Relaxed structures: Sn

Hydrostatic pressure was applied to Sn. The atoms and the lattice relaxed at each pressure.

Sn (Fd-3m), at 0.5 GPa, relaxed in r2SCAN (VASP):
{"group": "Fd-3m", "origin": 2, "cell": {"a": 6.544}, "sites": [["Sn", "8a", 0.125, 0.125, 0.125]]}

Sn (Fd-3m), at 0.5 GPa, relaxed in r2SCAN+D3(BJ) (GPAW):
{"group": "Fd-3m", "origin": 2, "cell": {"a": 6.499}, "sites": [["Sn", "8a", 0.125, 0.125, 0.125]]}

Sn (Fd-3m), at 1 GPa, relaxed in r2SCAN (VASP):
{"group": "Fd-3m", "origin": 2, "cell": {"a": 6.52}, "sites": [["Sn", "8a", 0.125, 0.125, 0.125]]}

Sn (Fd-3m), at 1 GPa, relaxed in PBE (GPAW):
{"group": "Fd-3m", "origin": 2, "cell": {"a": 6.578}, "sites": [["Sn", "8a", 0.125, 0.125, 0.125]]}

Sn (Fd-3m), at 1 GPa, relaxed in r2SCAN+D3(BJ) (GPAW):
{"group": "Fd-3m", "origin": 2, "cell": {"a": 6.476}, "sites": [["Sn", "8a", 0.125, 0.125, 0.125]]}

Sn (Fd-3m), at 2 GPa, relaxed in r2SCAN (VASP):
{"group": "Fd-3m", "origin": 2, "cell": {"a": 6.477}, "sites": [["Sn", "8a", 0.125, 0.125, 0.125]]}

Sn (Fd-3m), at 2 GPa, relaxed in PBE (GPAW):
{"group": "Fd-3m", "origin": 2, "cell": {"a": 6.528}, "sites": [["Sn", "8a", 0.125, 0.125, 0.125]]}

Sn (Fd-3m), at 2 GPa, relaxed in r2SCAN+D3(BJ) (GPAW):
{"group": "Fd-3m", "origin": 2, "cell": {"a": 6.435}, "sites": [["Sn", "8a", 0.125, 0.125, 0.125]]}
